Relaxed structures: Al3P2As

One point defect at a time was put into Al3P2As: P vacancy (site 1 of 2); Al vacancy (next to 4 P); As vacancy. The perfect cell has 24 atoms. Its lattice was held, and the atoms relaxed.

A neutral P vacancy (site 1 of 2) in Al3P2As (P3m1), 24-atom cell, spin-polarized, relaxed in r2SCAN:
{"group": "P3m1", "cell": {"a": 7.841, "c": 9.603}, "sites": [["Al", "1a", 0, 0, 0.3483], ["Al", "1b", "1/3", "2/3", 0.946], ["Al", "1c", "2/3", "1/3", 0.6629], ["Al", "3d", 0.0048, 0.5024, 0.3358], ["Al", "3d", 0.1672, 0.3343, 0.6767], ["Al", "3d", 0.3359, 0.1679, 0.9984], ["As", "1a", 0, 0, 0.0893], ["As", "3d", 0.0133, 0.5067, 0.0768], ["P", "1c", "2/3", "1/3", 0.412], ["P", "3d", 0.1689, 0.3377, 0.4269], ["P", "3d", 0.3361, 0.168, 0.7505]]}

A neutral Al vacancy (next to 4 P) in Al3P2As (P3m1), 24-atom cell, spin-polarized, relaxed in r2SCAN:
{"group": "P3m1", "cell": {"a": 7.841, "c": 9.603}, "sites": [["Al", "1b", "1/3", "2/3", 0.3421], ["Al", "1c", "2/3", "1/3", 0.9943], ["Al", "3d", 0.1668, 0.3335, 0.9912], ["Al", "3d", 0.3349, 0.1674, 0.3413], ["Al", "3d", 0.5009, 0.0019, 0.6662], ["As", "1b", "1/3", "2/3", 0.0871], ["As", "3d", 0.3326, 0.1663, 0.0845], ["P", "1a", 0, 0, 0.4106], ["P", "1c", "2/3", "1/3", 0.7477], ["P", "3d", 0.1713, 0.3427, 0.7476], ["P", "3d", 0.5003, 0.0006, 0.4197]]}
